Crystal record: Zr5TiO8 (Cmmm)

Zr5TiO8 was modelled from Ti3O4 (I4/mmm) by replacing 83.3% of the Ti by Zr in an ordered pattern.

How was it computed?
Structure relaxed by r2SCAN in the program VASP. Relaxed separately: PBEsol (VASP).

Computing times, on virtual CPUs of a shared AMD EPYC server
Method | k-points | One run
r2SCAN (VASP) | 7×7×6 | not given
PBEsol (VASP) | 7×7×6 | not given
PBEsol+DMFT (w2dynamics) | 8×8×6 | 12 min on 8 CPUs
One run is the wall time to compute the 14-atom cell from scratch, at fixed geometry with those k-points, plus any analysis of its bands, orbitals and charges, which differs between methods. DMFT's k-points and times are for primitive cells, which can have fewer atoms, and one run covers its bands and all the iterations of its loop.

Optical values are for the mean permittivity over polarisations, from direct transitions, broadened by 0.1 eV or more, and lack excitons, local fields and phonons. They have a k-mesh of their own (10×10×8), which can leave them a few per cent off. Free electrons have Gaussian fillings of 0.2 eV here, and an assumed damping of 0.1 eV. In tests on known metals, the reflectance of orange or red light was typically 5 points off, but up to 30 in coloured ones such as copper and gold. In tests on known crystals, the index and extinction at 193 nm were typically 0.1 off, and at times 0.6. The density of states is a broadened average over interpolated bands, and can be 20% or more from the value at the Fermi level itself.

What does the calculation predict?
Property | r2SCAN | PBEsol
Formation energy (eV/atom) | −3.056 | −2.954
Volume per atom (Å³) | 12.04 | 11.80
Reflectance at 589 nm (%) | 63.2 | 66.8
Refractive index at 589 nm | 2.13 | 1.96
Extinction coefficient at 193 nm | 0.44 | 0.64
Density of states within 0.4 eV of E_F (states/eV per atom) | 0.28 | 0.29

It has no band gap in r2SCAN, and the states at the Fermi level are mainly Zr d and Ti d. Dynamical mean-field theory (PBEsol+DMFT in w2dynamics; U = 4.6 eV and J = 0.57 eV on Ti d; a static U of 8 eV on O p) describes the paramagnet at 600 K. Such results depend on U and J, and some true Mott insulators stay metals. The paramagnet is a Fermi liquid. It has a mass enhancement of 1.2 and no large unscreened d moment.

What is known of its stability?
Its r2SCAN energy of mixing from Ti3O4 and Zr3O4 in the I4/mmm structure is +9 meV/atom.

Where are the atoms?
The crystal is orthorhombic (Cmmm). Its primitive cell in POSCAR format:
Zr5TiO8
1.0
2.2085 2.2085 -4.3411
2.2085 2.2085 4.3411
4.3946 -4.3946 0
O Zr Ti
8 5 1
Direct
0.2553 0.2553 0.7421
0.7447 0.7447 0.2579
0.2553 0.2553 0.2579
0.7447 0.7447 0.7421
0.7365 0.2635 0
0.2506 0.7494 0.5
0.2635 0.7365 0
0.7494 0.2506 0.5
0 0 0
0 0.5 0.75
0.5 0 0.25
0 0.5 0.25
0.5 0 0.75
0.5 0.5 0.5